Relaxed structures: Ni3Se4

Films of Ni3Se4 with (001) faces were cut to different thicknesses. Each has the bulk's composition, and bare surfaces. The in-plane lattice was held at the bulk's, and all atoms relaxed.

Ni3Se4 (C2/m), relaxed in PBEsol (VASP):
{"group": "C2/m", "cell": {"a": 11.69, "b": 3.634, "c": 6.12, "beta": 120.71}, "sites": [["Ni", "2a", 0, 0, 0], ["Ni", "4i", 0.2399, 0.5, 0.7213], ["Se", "4i", 0.1174, 0, 0.4581], ["Se", "4i", 0.1348, 0.5, 0.9761]]}

The (001) surface of Ni3Se4 (C2/m), 5.3 Å film, relaxed in PBEsol (VASP):
7
Lattice="3.6338 0 0 -1.8169 5.8449 0 0 0 17.8221" pbc="T T F"
Se 0 3.84 6.676
Se 1.817 1.7 8.12
Ni 0 5.384 8.273
Ni 0 3.126 8.911
Ni 0 0.869 9.549
Se 1.817 4.553 9.702
Se 0 2.413 11.147

The (001) surface of Ni3Se4 (C2/m), 10.5 Å film, relaxed in PBEsol (VASP):
14
Lattice="3.6338 0 0 -1.8169 5.8449 0 0 0 23.0848" pbc="T T F"
Se 0 3.304 6.642
Ni 0 5.297 7.678
Se 1.817 1.518 8.704
Ni 0 3.085 8.967
Se 1.817 4.848 9.009
Ni 0 0.96 10.385
Se 0 3.191 11.343
Se 1.817 0.344 11.742
Ni 1.817 2.575 12.699
Ni 1.817 0.449 14.117
Se 1.817 4.531 14.076
Se 0 2.016 14.381
Ni 0 4.083 15.406
Se 1.817 0.231 16.443

The (001) surface of Ni3Se4 (C2/m), 15.8 Å film, relaxed in PBEsol (VASP):
21
Lattice="3.6338 0 0 -1.8169 5.8449 0 0 0 28.3474" pbc="T T F"
Se 0 3.305 6.635
Ni 0 5.297 7.669
Se 1.817 1.508 8.718
Ni 0 3.082 8.957
Se 1.817 4.847 9.008
Ni 0 0.962 10.388
Se 0 3.208 11.323
Se 1.817 0.363 11.749
Ni 1.817 2.585 12.703
Se 1.817 4.608 14.052
Ni 1.817 0.408 14.174
Se 0 2.052 14.295
Ni 0 4.075 15.644
Se 1.817 0.453 16.598
Se 1.817 3.452 17.025
Ni 1.817 5.698 17.96
Se 0 1.814 19.339
Ni 1.817 3.578 19.391
Se 0 5.152 19.63
Ni 1.817 1.364 20.679
Se 1.817 3.355 21.712
